Orthorhombic Y2Mn2CoCuGe4 from first principles

This crystal was built from YMnFeGe2 (I-4m2) by replacing 50% of the Fe by Co in an ordered pattern, then replacing Fe by Cu.

Method
Our DFT code relaxed the cell in r2SCAN, with our DFT code's soft PAW datasets, plane waves to 500 eV, Gaussian smearing of 0.1 eV. A copy was also relaxed with the hybrid HSE06 (our DFT code) and PBEsol (our DFT code).

Computing times, on virtual CPUs of a shared AMD EPYC server
Method | k-points | One run
r2SCAN (our DFT code) | 6×6×6 | 2.6 min on 2 CPUs
PBEsol (our DFT code) | 6×6×6 | 2.5 min on 2 CPUs
MVS (VASP) | 6×6×6 | not given
r2SCAN+rVV10 (our DFT code) | 6×6×6 | 1.8 min on 2 CPUs
HSE06 (our DFT code) | 6×6×6 | 2.2 min on 16 CPUs
HISS (our DFT code) | 6×6×6 | 2.1 min on 16 CPUs
One run is the wall time to compute the 10-atom cell from scratch, at fixed geometry with those k-points, plus any analysis of its bands, orbitals and charges, which differs between methods.

r2SCAN tends to overstate a metal's moments. The formation energy's elemental references include antiferromagnetic fcc Mn. HSE06 tends to make a metal's bands too wide and its moments too large, so a GGA is often nearer to measurement. Bulk Y2Mn2CoCuGe4 was computed with parallel spins. At its relaxed geometry under PBEsol, the lower of two antiparallel starts ends within 15 meV per magnetic atom, so the true order is left open. That test may not hold for r2SCAN, which finds much larger moments.

Properties
Formation energy (eV/atom): r2SCAN gives −0.584, HSE06 gives −0.573, PBEsol gives −0.529
Spin moment per atom (μB): r2SCAN gives 0.82, HSE06 gives 0.96, PBEsol gives 0.60
Volume per atom (Å³): r2SCAN gives 17.08, HSE06 gives 17.79, PBEsol gives 16.22
Bulk modulus (GPa): PBEsol gives 103

It has no band gap in r2SCAN. It has none in HSE06 or HISS either.

Stability
At 0 K, r2SCAN finds no imaginary vibration at the zone centre.

Structure
data_Y2Mn2CoCuGe4
_symmetry_space_group_name_H-M 'C222'
_symmetry_Int_Tables_number 21
_cell_length_a 5.683
_cell_length_b 10.569
_cell_length_c 5.687
_cell_angle_alpha 90
_cell_angle_beta 90
_cell_angle_gamma 90
loop_
_atom_site_label
_atom_site_fract_x
_atom_site_fract_y
_atom_site_fract_z
Mn1 0 0.5 0.5
Mn2 0 0 0
Co1 0 0 0.5
Cu1 0 0.5 0
Ge1 0.2453 0.1323 0.2543
Y1 0.25 0.75 0.2491